CaZnPtGe2 (I-4m2)

The starting structure is a calculated one from the Alexandria database (agm005015762).

Structure relaxed by r2SCAN in our DFT code. Relaxed separately: PBEsol (our DFT code) and the machine-learned potential PET-OMat-S.

Computing times, on virtual CPUs of a shared Intel Xeon server
Method | k-points | One run
r2SCAN (our DFT code) | 10×10×10 | 97 s on 1 CPU
r2SCAN (VASP) | 10×10×10 | not given
PBEsol (our DFT code) | 10×10×10 | 56 s on 1 CPU
r2SCAN+SOC (our DFT code) | 10×10×10 | 88 s on 4 CPUs
HSE06 (our DFT code) | 10×10×10 | 1.8 min on 12 CPUs
PET-OMat-S | n/a | under 1 s on 1 CPU
One run is the wall time to compute the 5-atom cell from scratch, at fixed geometry with those k-points, plus any analysis of its bands, orbitals and charges, which differs between methods.

The density of states is a broadened average over interpolated bands, and can be 20% or more from the value at the Fermi level itself.

data_CaZnPtGe2
_symmetry_space_group_name_H-M 'I-4m2'
_symmetry_Int_Tables_number 119
_cell_length_a 4.184
_cell_length_b 4.184
_cell_length_c 10.609
_cell_angle_alpha 90
_cell_angle_beta 90
_cell_angle_gamma 90
loop_
_atom_site_label
_atom_site_fract_x
_atom_site_fract_y
_atom_site_fract_z
Ca1 0 0 0
Zn1 0.5 0 0.25
Ge1 0 0 0.3834
Pt1 0 0.5 0.25

At 0 K, PET-OMat-S finds no imaginary vibration in a supercell of 40 atoms.

Property | r2SCAN | PBEsol | PET-OMat-S
Formation energy (eV/atom) | −0.614 | −0.590 | −0.553
Volume per atom (Å³) | 18.57 | 18.27 | 19.16
Bulk modulus (GPa) | n/a | n/a | 76
Density of states at E_F (states/eV per atom) | 0.31 | 0.34 | n/a
Highest phonon at Γ (cm⁻¹) | n/a | 253 | 231

It has no band gap in r2SCAN, and the states at the Fermi level are mainly Ge p and Pt d. It has none in HSE06 either.